Relaxed structures: HCdOF

Films of HCdOF were cut with (010) or (100) faces. Each has the bulk's composition, and bare surfaces. Indices refer to the conventional cell of the ordered crystal (Pmn21). The in-plane lattice was held at the bulk's, and all atoms relaxed.

HCdOF (Pmn21), relaxed in HSE06 (our DFT code):
{"group": "Pmn2_1", "cell": {"a": 3.468, "b": 5.534, "c": 4.855}, "sites": [["Cd", "2a", 0, 0.2328, 0.9993], ["F", "2a", 0, 0.6042, 0.2334], ["H", "2a", 0, 0.771, 0.9231], ["O", "2a", 0, 0.8798, 0.766]]}

HCdOF (Pmn21), relaxed in PBEsol (our DFT code):
{"group": "Pmn2_1", "cell": {"a": 3.451, "b": 5.508, "c": 4.788}, "sites": [["Cd", "2a", 0, 0.2308, 0.9982], ["F", "2a", 0, 0.6067, 0.2259], ["H", "2a", 0, 0.7659, 0.9308], ["O", "2a", 0, 0.8771, 0.7669]]}

HCdOF (Pmn21), relaxed in r2SCAN+rVV10 (our DFT code):
{"group": "Pmn2_1", "cell": {"a": 3.436, "b": 5.492, "c": 4.807}, "sites": [["Cd", "2a", 0, 0.2345, 0.9953], ["F", "2a", 0, 0.6004, 0.2332], ["H", "2a", 0, 0.7691, 0.9264], ["O", "2a", 0, 0.8792, 0.7669]]}

HCdOF (Pmn21), relaxed in LDA (CP2K):
{"group": "Pmn2_1", "cell": {"a": 3.436, "b": 5.467, "c": 4.708}, "sites": [["Cd", "2a", 0, 0.229, 0.9966], ["F", "2a", 0, 0.6082, 0.2197], ["H", "2a", 0, 0.7609, 0.9372], ["O", "2a", 0, 0.8735, 0.7683]]}

The (010) surface of HCdOF (Pmn21), 11.0 Å film, relaxed in HSE06 (our DFT code):
16
Lattice="4.8548 0 0 0 3.468 0 0 0 22.8403" pbc="T T F"
F 1.237 0 6.592
H 4.528 0 7.306
Cd 2.368 1.734 7.428
O 3.747 0 7.895
O 1.268 1.734 9.382
Cd 4.81 0 9.911
H 2.019 1.734 10
F 3.538 1.734 10.828
F 1.111 0 12.012
H 4.446 0 12.84
Cd 2.382 1.734 12.929
O 3.695 0 13.458
O 1.319 1.734 14.946
Cd 4.796 0 15.413
H 2.101 1.734 15.535
F 3.664 1.734 16.248

The (010) surface of HCdOF (Pmn21), 11.0 Å film, relaxed in PBEsol (our DFT code):
16
Lattice="4.7882 0 0 0 3.4509 0 0 0 22.8403" pbc="T T F"
F 1.18 0 6.619
H 4.513 0 7.304
Cd 2.338 1.725 7.461
O 3.699 0 7.895
O 1.25 1.725 9.405
Cd 4.733 0 9.907
H 2.022 1.725 10.034
F 3.455 1.725 10.827
F 1.061 0 12.014
H 4.416 0 12.806
Cd 2.339 1.725 12.933
O 3.644 0 13.436
O 1.305 1.725 14.946
Cd 4.732 0 15.38
H 2.119 1.725 15.536
F 3.574 1.725 16.221

The (010) surface of HCdOF (Pmn21), 11.0 Å film, relaxed in r2SCAN (our DFT code):
16
Lattice="4.8378 0 0 0 3.4518 0 0 0 22.8403" pbc="T T F"
F 1.226 0 6.6
H 4.525 0 7.326
Cd 2.357 1.726 7.439
O 3.736 0 7.912
O 1.265 1.726 9.392
Cd 4.779 0 9.93
H 2.014 1.726 10.015
F 3.532 1.726 10.854
F 1.113 0 11.987
H 4.433 0 12.825
Cd 2.36 1.726 12.91
O 3.684 0 13.448
O 1.317 1.726 14.928
Cd 4.776 0 15.402
H 2.106 1.726 15.514
F 3.644 1.726 16.24

The (010) surface of HCdOF (Pmn21), 11.0 Å film, relaxed in r2SCAN+rVV10 (our DFT code):
16
Lattice="4.8074 0 0 0 3.4362 0 0 0 22.8403" pbc="T T F"
F 1.208 0 6.601
H 4.505 0 7.332
Cd 2.339 1.718 7.447
O 3.715 0 7.92
O 1.261 1.718 9.399
Cd 4.742 0 9.934
H 2.01 1.718 10.025
F 3.506 1.718 10.865
F 1.102 0 11.976
H 4.414 0 12.816
Cd 2.338 1.718 12.906
O 3.664 0 13.441
O 1.311 1.718 14.92
Cd 4.743 0 15.393
H 2.101 1.718 15.508
F 3.611 1.718 16.239

The (010) surface of HCdOF (Pmn21), 11.0 Å film, relaxed in LDA (CP2K):
16
Lattice="4.7073 0 0 0 3.4359 0 0 0 22.8403" pbc="T T F"
F 1.124 0 6.661
H 4.47 0 7.309
Cd 2.302 1.718 7.494
O 3.641 0 7.904
O 1.234 1.718 9.434
Cd 4.644 0 9.909
H 2.015 1.718 10.068
F 3.371 1.718 10.834
F 1.017 0 12.006
H 4.368 0 12.773
Cd 2.29 1.718 12.931
O 3.588 0 13.406
O 1.288 1.718 14.936
Cd 4.656 0 15.346
H 2.116 1.718 15.531
F 3.477 1.718 16.179

The (100) surface of HCdOF (Pmn21), 12.1 Å film, relaxed in HSE06 (our DFT code):
28
Lattice="5.5354 0 0 0 4.8548 0 0 0 23.3527" pbc="T T F"
H 4.402 4.433 6.263
O 5.075 3.75 6.41
F 3.159 0.985 6.546
Cd 1.299 4.844 6.694
Cd 4.234 2.445 8.081
O 0.63 1.354 8.283
H 1.249 2.103 8.323
F 2.218 3.522 8.295
F 3.313 1.147 9.928
O 4.856 3.716 9.902
H 4.252 4.478 9.894
Cd 1.259 0.014 9.992
O 0.635 1.331 11.676
H 1.242 2.09 11.676
Cd 4.214 2.445 11.676
F 2.17 3.571 11.676
Cd 1.259 0.014 13.361
F 3.313 1.147 13.425
O 4.856 3.716 13.451
H 4.252 4.478 13.459
H 1.249 2.103 15.03
O 0.63 1.354 15.07
F 2.218 3.522 15.058
Cd 4.234 2.445 15.272
Cd 1.299 4.844 16.658
F 3.159 0.985 16.806
O 5.075 3.75 16.943
H 4.402 4.433 17.09

The (100) surface of HCdOF (Pmn21), 12.1 Å film, relaxed in PBEsol (our DFT code):
28
Lattice="5.5076 0 0 0 4.7882 0 0 0 23.3527" pbc="T T F"
H 4.341 4.424 6.341
O 5.015 3.698 6.411
F 3.165 0.912 6.588
Cd 1.278 4.751 6.723
Cd 4.229 2.413 8.1
O 0.641 1.34 8.299
H 1.277 2.105 8.337
F 2.201 3.433 8.331
F 3.318 1.098 9.935
O 4.819 3.675 9.909
H 4.206 4.461 9.904
Cd 1.245 0.014 10.001
O 0.65 1.327 11.676
H 1.271 2.106 11.676
Cd 4.209 2.415 11.676
F 2.153 3.492 11.676
Cd 1.245 0.014 13.352
F 3.318 1.098 13.417
O 4.819 3.675 13.444
H 4.206 4.461 13.449
H 1.277 2.105 15.016
F 2.201 3.433 15.021
O 0.641 1.34 15.054
Cd 4.229 2.413 15.252
Cd 1.278 4.751 16.63
F 3.165 0.912 16.765
O 5.015 3.698 16.941
H 4.341 4.424 17.012

The (100) surface of HCdOF (Pmn21), 12.1 Å film, relaxed in r2SCAN (our DFT code):
28
Lattice="5.5103 0 0 0 4.8378 0 0 0 23.3527" pbc="T T F"
H 4.369 4.421 6.298
O 5.035 3.723 6.42
F 3.147 0.984 6.592
Cd 1.288 4.813 6.717
Cd 4.201 2.421 8.102
O 0.627 1.351 8.302
H 1.247 2.103 8.343
F 2.216 3.517 8.324
F 3.292 1.153 9.932
O 4.838 3.705 9.906
H 4.234 4.472 9.898
Cd 1.269 0.005 10
O 0.639 1.333 11.676
H 1.249 2.094 11.676
Cd 4.193 2.429 11.676
F 2.185 3.564 11.676
Cd 1.269 0.005 13.353
F 3.292 1.153 13.421
O 4.838 3.705 13.446
H 4.234 4.472 13.455
H 1.247 2.103 15.009
F 2.216 3.517 15.029
O 0.627 1.351 15.051
Cd 4.201 2.421 15.251
Cd 1.288 4.813 16.636
F 3.147 0.984 16.761
O 5.035 3.723 16.932
H 4.369 4.421 17.054

The (100) surface of HCdOF (Pmn21), 12.1 Å film, relaxed in r2SCAN+rVV10 (our DFT code):
28
Lattice="5.492 0 0 0 4.8074 0 0 0 23.3527" pbc="T T F"
H 4.345 4.39 6.308
O 5.011 3.691 6.432
F 3.138 0.974 6.606
Cd 1.28 4.779 6.731
Cd 4.187 2.4 8.117
O 0.63 1.345 8.316
F 2.211 3.495 8.34
H 1.249 2.099 8.359
F 3.281 1.145 9.937
O 4.818 3.685 9.912
H 4.214 4.453 9.904
Cd 1.265 0.001 10.007
O 0.643 1.331 11.676
H 1.254 2.092 11.676
Cd 4.182 2.409 11.676
F 2.184 3.539 11.676
Cd 1.265 0.001 13.345
F 3.281 1.145 13.415
O 4.818 3.685 13.44
H 4.214 4.453 13.449
O 0.63 1.345 15.036
H 1.249 2.099 14.994
F 2.211 3.495 15.012
Cd 4.187 2.4 15.236
Cd 1.28 4.779 16.622
F 3.138 0.974 16.747
O 5.011 3.691 16.921
H 4.345 4.39 17.045

The (100) surface of HCdOF (Pmn21), 12.1 Å film, relaxed in LDA (CP2K):
28
Lattice="5.4679 0 0 0 4.7073 0 0 0 23.3527" pbc="T T F"
O 4.941 3.631 6.423
H 4.268 4.371 6.378
F 3.168 0.853 6.631
Cd 1.251 4.654 6.739
Cd 4.21 2.362 8.12
O 0.665 1.324 8.311
H 1.306 2.098 8.353
F 2.179 3.354 8.36
F 3.309 1.057 9.94
O 4.765 3.625 9.913
H 4.149 4.421 9.909
Cd 1.227 0.011 10.008
O 0.671 1.32 11.676
H 1.296 2.107 11.676
Cd 4.193 2.376 11.676
F 2.138 3.413 11.676
Cd 1.227 0.011 13.344
F 3.309 1.057 13.413
O 4.765 3.625 13.439
H 4.149 4.421 13.444
O 0.665 1.324 15.042
H 1.306 2.098 15
F 2.179 3.354 14.993
Cd 4.21 2.362 15.232
Cd 1.251 4.654 16.613
F 3.168 0.853 16.722
O 4.941 3.631 16.929
H 4.268 4.371 16.974
